Crystal record: Ta4RuRh3Ga2Al2 (Imm2)

Ta4RuRh3Ga2Al2 was derived from Ti2Rh2GaAl (P-6m2) by replacing Ti by Ta, then replacing 25% of the Rh by Ru in an ordered pattern.

r2SCAN: meta-GGA DFT, gave the structure
HSE06: hybrid DFT, relaxed for itself
SevenNet-l3i5: machine-learned potential, relaxed for itself

Computing times, on virtual CPUs of a shared AMD EPYC server
Method | k-points | One run
r2SCAN | 8×8×8 | 3.3 min on 1 CPU
HSE06 | 8×8×8 | 3.4 min on 16 CPUs
HISS | 8×8×8 | 3.5 min on 16 CPUs
SevenNet-l3i5 | n/a | under 1 s on 1 CPU
One run is the wall time to compute the 12-atom cell from scratch, at fixed geometry with those k-points, plus any analysis of its bands, orbitals and charges, which differs between methods.

HSE06 tends to make a metal's bands too wide and its moments too large, so a GGA is often nearer to measurement. The density of states is a broadened average over interpolated bands, and can be 20% or more from the value at the Fermi level itself.

The crystal is orthorhombic, Imm2 (No. 44), with a = 4.440 Å, b = 10.614 Å, c = 7.696 Å. Its sites are Al 2a (0, 0, 0.336), 2b (0, 1/2, 0.331); Ta 4d (0, 0.1238, 0.004), 4d (0, 0.3753, 0.997); Ga 4d (0, 0.2483, 0.667); Ru 2b (1/2, 0, 0.165); Rh 2a (0, 0, 0.668), 4d (0, 0.2501, 0.333).

At 0 K, PBEsol in a DFT program finds no imaginary vibration at the zone centre, though SevenNet-l3i5 finds a vibration that is very soft or unstable. Its r2SCAN energy of mixing from Ta2Rh2GaAl and Ta2Ru2GaAl in the P-6m2 structure is −12 meV/atom.

Property | r2SCAN | HSE06 | SevenNet-l3i5
Formation energy (eV/atom) | −0.556 | −0.660 | −0.488
Volume per atom (Å³) | 15.11 | 15.05 | 15.70
Bulk modulus (GPa) | 213 | n/a | n/a
Density of states within 0.4 eV of E_F (states/eV per atom) | 0.43 | 0.33 | n/a
Shear modulus (GPa) | 67 | n/a | n/a
Debye temperature from elasticity (K) | 319 | n/a | n/a

It has no band gap in r2SCAN, and the states at the Fermi level are mainly Ta d and Rh d. It has none in HSE06 or HISS either.